Relaxed structures: GeSb2Se2Te2

In a sheet of GeSb2Se2Te2, every Sb atom was replaced by Sc or Bi. Each began in the structure of GeSb2Se2Te2, and the atoms and the in-plane lattice relaxed within its symmetry.

A sheet of GeSc2Se2Te2, relaxed in PBEsol (GPAW):
7
Lattice="-3.9079 0 0 1.954 -3.3844 0 0 0 23.6872" pbc="T T F"
Se 0 0 6.8
Sc 0 -2.256 8.08
Te -1.954 -1.128 10.039
Sc 0 0 11.917
Te 0 -2.256 13.614
Ge -1.954 -1.128 15.973
Se 0 0 17.273

A sheet of GeBi2Se2Te2, relaxed in PBEsol (GPAW):
7
Lattice="-4.1413 0 0 2.0706 -3.5865 0 0 0 24.4425" pbc="T T F"
Se 0 0 6.721
Bi 0 -2.391 8.261
Te -2.071 -1.195 10.393
Bi 0 0 12.534
Te 0 -2.391 14.396
Ge -2.071 -1.195 16.473
Se 0 0 17.62
